Relaxed structures: MgAu2Sn

In MgAu2Sn, every Mg atom was replaced by Li, Zn or Cd. Each began in the structure of MgAu2Sn, and the atoms and the lattice relaxed within its symmetry.

MgAu2Sn (Fm-3m), relaxed in WC (GPAW):
{"group": "Fm-3m", "cell": {"a": 6.749}, "sites": [["Au", "8c", 0.25, 0.25, 0.25], ["Mg", "4a", 0, 0, 0], ["Sn", "4b", 0, 0, 0.5]]}

MgAu2Sn (Fm-3m), relaxed in r2SCAN+rVV10 (our DFT code):
{"group": "Fm-3m", "cell": {"a": 6.732}, "sites": [["Au", "8c", 0.25, 0.25, 0.25], ["Mg", "4a", 0, 0, 0], ["Sn", "4b", 0, 0, 0.5]]}

MgAu2Sn (Fm-3m), relaxed in mBEEF (VASP):
{"group": "Fm-3m", "cell": {"a": 6.69}, "sites": [["Au", "8c", 0.25, 0.25, 0.25], ["Mg", "4a", 0, 0, 0], ["Sn", "4b", 0, 0, 0.5]]}

MgAu2Sn (Fm-3m), relaxed in HSE06 (our DFT code):
{"group": "Fm-3m", "cell": {"a": 6.785}, "sites": [["Au", "8c", 0.25, 0.25, 0.25], ["Mg", "4a", 0, 0, 0], ["Sn", "4b", 0, 0, 0.5]]}

MgAu2Sn (Fm-3m), relaxed in HISS+SOC (our DFT code):
{"group": "Fm-3m", "cell": {"a": 6.747}, "sites": [["Au", "8c", 0.25, 0.25, 0.25], ["Mg", "4a", 0, 0, 0], ["Sn", "4b", 0, 0, 0.5]]}

MgAu2Sn (Fm-3m), relaxed in vdW-DF-cx (SIESTA):
{"group": "Fm-3m", "cell": {"a": 6.763}, "sites": [["Au", "8c", 0.25, 0.25, 0.25], ["Mg", "4a", 0, 0, 0], ["Sn", "4b", 0, 0, 0.5]]}

LiAu2Sn (Fm-3m), relaxed in r2SCAN (our DFT code):
{"group": "Fm-3m", "cell": {"a": 6.616}, "sites": [["Au", "8c", 0.25, 0.25, 0.25], ["Li", "4a", 0, 0, 0], ["Sn", "4b", 0, 0, 0.5]]}

LiAu2Sn (Fm-3m), relaxed in PBEsol (our DFT code):
{"group": "Fm-3m", "cell": {"a": 6.563}, "sites": [["Au", "8c", 0.25, 0.25, 0.25], ["Li", "4a", 0, 0, 0], ["Sn", "4b", 0, 0, 0.5]]}

LiAu2Sn (Fm-3m), relaxed in WC (GPAW):
{"group": "Fm-3m", "cell": {"a": 6.591}, "sites": [["Au", "8c", 0.25, 0.25, 0.25], ["Li", "4a", 0, 0, 0], ["Sn", "4b", 0, 0, 0.5]]}

LiAu2Sn (Fm-3m), relaxed in r2SCAN+rVV10 (our DFT code):
{"group": "Fm-3m", "cell": {"a": 6.574}, "sites": [["Au", "8c", 0.25, 0.25, 0.25], ["Li", "4a", 0, 0, 0], ["Sn", "4b", 0, 0, 0.5]]}

LiAu2Sn (Fm-3m), relaxed in mBEEF (VASP):
{"group": "Fm-3m", "cell": {"a": 6.524}, "sites": [["Au", "8c", 0.25, 0.25, 0.25], ["Li", "4a", 0, 0, 0], ["Sn", "4b", 0, 0, 0.5]]}

LiAu2Sn (Fm-3m), relaxed in HSE06 (our DFT code):
{"group": "Fm-3m", "cell": {"a": 6.616}, "sites": [["Au", "8c", 0.25, 0.25, 0.25], ["Li", "4a", 0, 0, 0], ["Sn", "4b", 0, 0, 0.5]]}

LiAu2Sn (Fm-3m), relaxed in HISS+SOC (our DFT code):
{"group": "Fm-3m", "cell": {"a": 6.573}, "sites": [["Au", "8c", 0.25, 0.25, 0.25], ["Li", "4a", 0, 0, 0], ["Sn", "4b", 0, 0, 0.5]]}

LiAu2Sn (Fm-3m), relaxed in vdW-DF-cx (SIESTA):
{"group": "Fm-3m", "cell": {"a": 6.603}, "sites": [["Au", "8c", 0.25, 0.25, 0.25], ["Li", "4a", 0, 0, 0], ["Sn", "4b", 0, 0, 0.5]]}

ZnAu2Sn (Fm-3m), unstable to distortion according to a learned potential, relaxed in PBEsol (our DFT code):
{"group": "Fm-3m", "cell": {"a": 6.659}, "sites": [["Au", "8c", 0.25, 0.25, 0.25], ["Sn", "4b", 0, 0, 0.5], ["Zn", "4a", 0, 0, 0]]}

ZnAu2Sn (Fm-3m), unstable to distortion according to a learned potential, relaxed in WC (GPAW):
{"group": "Fm-3m", "cell": {"a": 6.68}, "sites": [["Au", "8c", 0.25, 0.25, 0.25], ["Sn", "4b", 0, 0, 0.5], ["Zn", "4a", 0, 0, 0]]}

ZnAu2Sn (Fm-3m), unstable to distortion according to a learned potential, relaxed in r2SCAN+rVV10 (our DFT code):
{"group": "Fm-3m", "cell": {"a": 6.672}, "sites": [["Au", "8c", 0.25, 0.25, 0.25], ["Sn", "4b", 0, 0, 0.5], ["Zn", "4a", 0, 0, 0]]}

ZnAu2Sn (Fm-3m), unstable to distortion according to a learned potential, relaxed in mBEEF (VASP):
{"group": "Fm-3m", "cell": {"a": 6.647}, "sites": [["Au", "8c", 0.25, 0.25, 0.25], ["Sn", "4b", 0, 0, 0.5], ["Zn", "4a", 0, 0, 0]]}

ZnAu2Sn (Fm-3m), unstable to distortion according to a learned potential, relaxed in HSE06 (our DFT code):
{"group": "Fm-3m", "cell": {"a": 6.726}, "sites": [["Au", "8c", 0.25, 0.25, 0.25], ["Sn", "4b", 0, 0, 0.5], ["Zn", "4a", 0, 0, 0]]}

ZnAu2Sn (Fm-3m), unstable to distortion according to a learned potential, relaxed in HISS+SOC (our DFT code):
{"group": "Fm-3m", "cell": {"a": 6.674}, "sites": [["Au", "8c", 0.25, 0.25, 0.25], ["Sn", "4b", 0, 0, 0.5], ["Zn", "4a", 0, 0, 0]]}

ZnAu2Sn (Fm-3m), unstable to distortion according to a learned potential, relaxed in vdW-DF-cx (SIESTA):
{"group": "Fm-3m", "cell": {"a": 6.682}, "sites": [["Au", "8c", 0.25, 0.25, 0.25], ["Sn", "4b", 0, 0, 0.5], ["Zn", "4a", 0, 0, 0]]}

CdAu2Sn (Fm-3m), unstable to distortion according to a learned potential, relaxed in PBEsol (our DFT code):
{"group": "Fm-3m", "cell": {"a": 6.821}, "sites": [["Au", "8c", 0.25, 0.25, 0.25], ["Cd", "4a", 0, 0, 0], ["Sn", "4b", 0, 0, 0.5]]}

CdAu2Sn (Fm-3m), unstable to distortion according to a learned potential, relaxed in WC (GPAW):
{"group": "Fm-3m", "cell": {"a": 6.839}, "sites": [["Au", "8c", 0.25, 0.25, 0.25], ["Cd", "4a", 0, 0, 0], ["Sn", "4b", 0, 0, 0.5]]}

CdAu2Sn (Fm-3m), unstable to distortion according to a learned potential, relaxed in r2SCAN+rVV10 (our DFT code):
{"group": "Fm-3m", "cell": {"a": 6.842}, "sites": [["Au", "8c", 0.25, 0.25, 0.25], ["Cd", "4a", 0, 0, 0], ["Sn", "4b", 0, 0, 0.5]]}

CdAu2Sn (Fm-3m), unstable to distortion according to a learned potential, relaxed in mBEEF (VASP):
{"group": "Fm-3m", "cell": {"a": 6.842}, "sites": [["Au", "8c", 0.25, 0.25, 0.25], ["Cd", "4a", 0, 0, 0], ["Sn", "4b", 0, 0, 0.5]]}

CdAu2Sn (Fm-3m), unstable to distortion according to a learned potential, relaxed in HSE06 (our DFT code):
{"group": "Fm-3m", "cell": {"a": 6.895}, "sites": [["Au", "8c", 0.25, 0.25, 0.25], ["Cd", "4a", 0, 0, 0], ["Sn", "4b", 0, 0, 0.5]]}

CdAu2Sn (Fm-3m), unstable to distortion according to a learned potential, relaxed in HISS+SOC (our DFT code):
{"group": "Fm-3m", "cell": {"a": 6.849}, "sites": [["Au", "8c", 0.25, 0.25, 0.25], ["Cd", "4a", 0, 0, 0], ["Sn", "4b", 0, 0, 0.5]]}

CdAu2Sn (Fm-3m), unstable to distortion according to a learned potential, relaxed in vdW-DF-cx (SIESTA):
{"group": "Fm-3m", "cell": {"a": 6.836}, "sites": [["Au", "8c", 0.25, 0.25, 0.25], ["Cd", "4a", 0, 0, 0], ["Sn", "4b", 0, 0, 0.5]]}

ZnAu2Sn (Fm-3m), held on the lattice of MgAu2Sn, relaxed in r2SCAN (our DFT code):
{"group": "Fm-3m", "cell": {"a": 6.768}, "sites": [["Au", "8c", 0.25, 0.25, 0.25], ["Sn", "4b", 0, 0, 0.5], ["Zn", "4a", 0, 0, 0]]}

ZnAu2Sn (Fm-3m), held on the lattice of MgAu2Sn, relaxed in PBEsol (our DFT code):
{"group": "Fm-3m", "cell": {"a": 6.729}, "sites": [["Au", "8c", 0.25, 0.25, 0.25], ["Sn", "4b", 0, 0, 0.5], ["Zn", "4a", 0, 0, 0]]}

ZnAu2Sn (Fm-3m), held on the lattice of MgAu2Sn, relaxed in WC (GPAW):
{"group": "Fm-3m", "cell": {"a": 6.749}, "sites": [["Au", "8c", 0.25, 0.25, 0.25], ["Sn", "4b", 0, 0, 0.5], ["Zn", "4a", 0, 0, 0]]}

ZnAu2Sn (Fm-3m), held on the lattice of MgAu2Sn, relaxed in r2SCAN+rVV10 (our DFT code):
{"group": "Fm-3m", "cell": {"a": 6.732}, "sites": [["Au", "8c", 0.25, 0.25, 0.25], ["Sn", "4b", 0, 0, 0.5], ["Zn", "4a", 0, 0, 0]]}

ZnAu2Sn (Fm-3m), held on the lattice of MgAu2Sn, relaxed in mBEEF (VASP):
{"group": "Fm-3m", "cell": {"a": 6.69}, "sites": [["Au", "8c", 0.25, 0.25, 0.25], ["Sn", "4b", 0, 0, 0.5], ["Zn", "4a", 0, 0, 0]]}

ZnAu2Sn (Fm-3m), held on the lattice of MgAu2Sn, relaxed in HSE06 (our DFT code):
{"group": "Fm-3m", "cell": {"a": 6.785}, "sites": [["Au", "8c", 0.25, 0.25, 0.25], ["Sn", "4b", 0, 0, 0.5], ["Zn", "4a", 0, 0, 0]]}

ZnAu2Sn (Fm-3m), held on the lattice of MgAu2Sn, relaxed in HISS+SOC (our DFT code):
{"group": "Fm-3m", "cell": {"a": 6.747}, "sites": [["Au", "8c", 0.25, 0.25, 0.25], ["Sn", "4b", 0, 0, 0.5], ["Zn", "4a", 0, 0, 0]]}

ZnAu2Sn (Fm-3m), held on the lattice of MgAu2Sn, relaxed in vdW-DF-cx (SIESTA):
{"group": "Fm-3m", "cell": {"a": 6.763}, "sites": [["Au", "8c", 0.25, 0.25, 0.25], ["Sn", "4b", 0, 0, 0.5], ["Zn", "4a", 0, 0, 0]]}
